Relaxed structures: PdNi

Films of PdNi with (10-11) faces were cut to different thicknesses. Each has the bulk's composition, and bare surfaces. Indices refer to the conventional cell of the ordered crystal (R-3m). On the cubic axes of the simpler crystal in which Ni and Pd aren't told apart, (10-11) is of the type {533}. The in-plane lattice was held at the bulk's, and all atoms relaxed.

The (10-11) surface of PdNi (R-3m), 4.6 Å film, spin-polarized, relaxed in PBE:
8
Lattice="8.6559 0.0001 0 -0.4183 2.6582 0 0 0 17.0828" pbc="T T F"
Pd 2.838 0.447 6.655
Ni 0.609 1.458 7.334
Ni 7.114 2.481 7.747
Pd 5.155 0.811 7.988
Pd 2.664 1.781 9.095
Ni 0.706 0.111 9.336
Ni 7.211 1.135 9.749
Pd 4.981 2.146 10.427

The (10-11) surface of PdNi (R-3m), 7.0 Å film, spin-polarized, relaxed in PBE:
12
Lattice="8.6559 0.0001 0 -0.4183 2.6582 0 0 0 19.4028" pbc="T T F"
Pd 2.736 0.431 6.572
Ni 0.528 1.445 7.432
Ni 7.053 2.472 7.855
Pd 5.112 0.804 7.987
Pd 2.607 1.772 8.958
Ni 0.683 0.107 9.511
Ni 7.137 1.123 9.892
Pd 4.794 2.116 10.445
Pd 2.708 0.426 11.416
Ni 0.348 1.417 11.548
Ni 6.873 2.444 11.97
Pd 5.083 0.8 12.83

The (10-11) surface of PdNi (R-3m), 9.3 Å film, spin-polarized, relaxed in PBE:
16
Lattice="8.6559 0.0001 0 -0.4183 2.6582 0 0 0 21.7227" pbc="T T F"
Pd 2.632 0.414 6.541
Ni 0.445 1.432 7.467
Pd 5.043 0.794 7.953
Ni 6.985 2.461 7.977
Pd 2.559 1.765 8.905
Ni 0.63 0.099 9.578
Ni 7.118 1.12 10.029
Pd 4.775 2.113 10.422
Pd 2.626 0.413 11.301
Ni 0.282 1.406 11.693
Ni 6.771 2.428 12.145
Pd 4.842 0.762 12.818
Ni 0.416 0.065 13.746
Pd 2.358 1.733 13.77
Ni 6.956 1.095 14.256
Pd 4.769 2.112 15.182
